Computed properties of Ce2Ru2Zn (Immm)

This crystal was modelled from La2Ru2Zn (Immm) by replacing La by Ce.

Structure relaxed by r2SCAN in our DFT code. Relaxed separately: the hybrid HSE06 (our DFT code), PBEsol (our DFT code) and the machine-learned potential MACE-MPA-0.

Computing times, on virtual CPUs of a shared AMD EPYC server
Method | k-points | One run
r2SCAN (our DFT code) | 11×11×11 | 3.1 min on 1 CPU
PBEsol (our DFT code) | 11×11×11 | 85 s on 1 CPU
r2SCAN+rVV10 (VASP) | 11×11×11 | not given
r2SCAN-L (VASP) | 11×11×11 | not given
HSE06 (our DFT code) | 9×9×9 | 2.3 min on 16 CPUs
MACE-MPA-0 | n/a | under 1 s on 1 CPU
One run is the wall time to compute the 5-atom cell from scratch, at fixed geometry with those k-points, plus any analysis of its bands, orbitals and charges, which differs between methods.

A machine-learned potential finds that this structure, once disturbed, distorts and gains at least 31 meV per atom. HSE06 tends to make a metal's bands too wide and its moments too large, so a GGA is often nearer to measurement. The density of states is a broadened average over interpolated bands, and can be 20% or more from the value at the Fermi level itself.

data_Ce2Ru2Zn
_symmetry_space_group_name_H-M 'Immm'
_symmetry_Int_Tables_number 71
_cell_length_a 4.417
_cell_length_b 5.836
_cell_length_c 7.624
_cell_angle_alpha 90
_cell_angle_beta 90
_cell_angle_gamma 90
loop_
_atom_site_label
_atom_site_fract_x
_atom_site_fract_y
_atom_site_fract_z
Zn1 0.5 0 0
Ru1 0 0.243 0
Ce1 0 0 0.3033

At 0 K, r2SCAN finds no imaginary vibration at the zone centre, though PBEsol finds it unstable against strain.

Method | Formation energy (eV/atom) | Volume per atom (Å³) | Density of states at E_F (states/eV per atom) | Highest phonon at Γ (cm⁻¹)
r2SCAN | −0.383 | 19.66 | 1.20 | 225
HSE06 | −0.488 | 19.41 | 0.71 | n/a
PBEsol | −0.298 | 19.04 | 1.35 | 235
MACE-MPA-0 | −0.375 | 20.14 | n/a | 229

It has no band gap in r2SCAN. It has none in HSE06 either.